Relaxed structures: FeAsS

Biaxial strain was applied to FeAsS in the (100) plane. Positive strain is tensile. The atoms and the rest of the lattice relaxed, so that the only stress is the imposed one.

FeAsS (P21/c), -1% biaxial strain in the (100) plane, relaxed in LDA (VASP):
{"group": "P2_1/c", "cell": {"a": 5.641, "b": 5.504, "c": 5.597, "beta": 112.03}, "sites": [["As", "4e", 0.1449, 0.1331, 0.8712], ["Fe", "4e", 0.288, 0.5087, 0.797], ["S", "4e", 0.3492, 0.6338, 0.1785]]}

FeAsS (P21/c), -2% biaxial strain in the (100) plane, relaxed in LDA (VASP):
{"group": "P2_1/c", "cell": {"a": 5.652, "b": 5.449, "c": 5.541, "beta": 111.76}, "sites": [["As", "4e", 0.1434, 0.1329, 0.87], ["Fe", "4e", 0.2882, 0.5085, 0.7968], ["S", "4e", 0.3504, 0.6335, 0.1798]]}

FeAsS (P21/c), -3% biaxial strain in the (100) plane, relaxed in LDA (VASP):
{"group": "P2_1/c", "cell": {"a": 5.666, "b": 5.393, "c": 5.484, "beta": 111.49}, "sites": [["As", "4e", 0.1417, 0.1326, 0.8686], ["Fe", "4e", 0.2884, 0.5083, 0.7967], ["S", "4e", 0.3517, 0.6332, 0.1812]]}

FeAsS (P21/c), -3% biaxial strain in the (100) plane, other dimensions held, relaxed in LDA (VASP):
{"group": "P2_1/c", "cell": {"a": 5.606, "b": 5.393, "c": 5.484, "beta": 111.68}, "sites": [["As", "4e", 0.1429, 0.133, 0.8699], ["Fe", "4e", 0.2881, 0.5084, 0.7972], ["S", "4e", 0.3504, 0.6334, 0.181]]}
